Orthorhombic Si5CGe4 from first principles

The starting structure is that of SiGe (F-43m), with 1/5 of the Ge replaced by C in one ordered arrangement.

Method
GPAW relaxed the cell in PBEsol, with GPAW's PBE PAW data sets, plane waves to 500 eV, Gaussian smearing of 0.02 eV. A copy was also relaxed with the machine-learned potential MACE-MPA-0.

Computing times, on virtual CPUs of a shared server
Method | k-points | One run
PBEsol (GPAW) | 7×7×7 | 7.8 min on 2 CPUs
MACE-MPA-0 | n/a | under 1 s on 1 CPU
One run is the wall time to compute the 10-atom cell from scratch, at fixed geometry with those k-points, plus any analysis of its bands, orbitals and charges, which differs between methods.

The formation energy's elemental references include diamond-cubic C.

Structure
The crystal is orthorhombic (Imm2). Its primitive cell in extended XYZ format, in Å:
10
Lattice="-3.739 0 0 0 0 -5.2842 1.8695 -9.4462 -2.6421" pbc="T T T"
C -1.869 0 -3.913
Si 0 0 -4.884
Si -1.869 -1.529 -2.76
Si 0 -3.784 -5.407
Si -1.869 -5.662 -2.765
Si 0 -7.918 -5.402
Ge 0 -1.712 -1.299
Ge -1.869 -3.609 -3.97
Ge 0 -5.837 -6.612
Ge -1.869 -7.734 -3.941

Properties
Property | PBEsol | MACE-MPA-0
Formation energy (eV/atom) | 0.144 | 0.184
Volume per atom (Å³) | 18.66 | 19.21
Bulk modulus (GPa) | n/a | 71

It has no band gap in PBEsol.

Stability
At 0 K, MACE-MPA-0 finds no imaginary vibration in a supercell of 80 atoms. In PBEsol it is unstable against its elements.